Relaxed structures: PaBr4

One point defect at a time was put into PaBr4: Pa vacancy; Pa interstitial. The perfect cell has 30 atoms. Its lattice was held, and the atoms relaxed.

PaBr4 (I41/amd), spin-polarized, relaxed in PBEsol:
{"group": "I4_1/amd", "origin": 2, "cell": {"a": 8.757, "c": 7.931}, "sites": [["Br", "16h", 0, 0.0638, 0.699], ["Pa", "4b", 0, 0.25, 0.375]]}

A neutral Pa vacancy in PaBr4 (I41/amd), 30-atom cell, spin-polarized, relaxed in PBEsol:
{"group": "I-4", "cell": {"a": 8.757, "c": 23.792}, "sites": [["Br", "8g", 0.0109, 0.7057, 0.0286], ["Br", "8g", 0.0202, 0.8166, 0.566], ["Br", "8g", 0.0205, 0.6909, 0.3543], ["Br", "8g", 0.0232, 0.7407, 0.8791], ["Br", "8g", 0.0267, 0.8044, 0.2183], ["Br", "8g", 0.0356, 0.7174, 0.7084], ["Pa", "2c", 0, 0.5, 0.25], ["Pa", "4e", 0, 0, 0.3238], ["Pa", "4f", 0, 0.5, 0.5531]]}

A neutral Pa interstitial in PaBr4 (I41/amd), 30-atom cell, spin-polarized, relaxed in PBEsol:
{"group": "C2", "cell": {"a": 25.353, "b": 8.757, "c": 8.757, "beta": 110.21}, "sites": [["Br", "4c", 0.0158, 0.357, 0.3363], ["Br", "4c", 0.0161, 0.7165, 0.2191], ["Br", "4c", 0.0657, 0.0068, 0.6359], ["Br", "4c", 0.0659, 0.1072, 0.0001], ["Br", "4c", 0.1034, 0.5824, 0.6675], ["Br", "4c", 0.1048, 0.5186, 0.0336], ["Br", "4c", 0.1476, 0.8561, 0.3702], ["Br", "4c", 0.149, 0.2236, 0.4307], ["Br", "4c", 0.1819, 0.8602, 0.966], ["Br", "4c", 0.1829, 0.2365, 0.9061], ["Br", "4c", 0.2324, 0.5169, 0.2888], ["Br", "4c", 0.2354, 0.566, 0.6577], ["Pa", "2a", 0, 0.3846, 0], ["Pa", "4c", 0.0429, 0.0394, 0.2966], ["Pa", "4c", 0.1259, 0.538, 0.3777], ["Pa", "4c", 0.214, 0.5501, 0.9511]]}
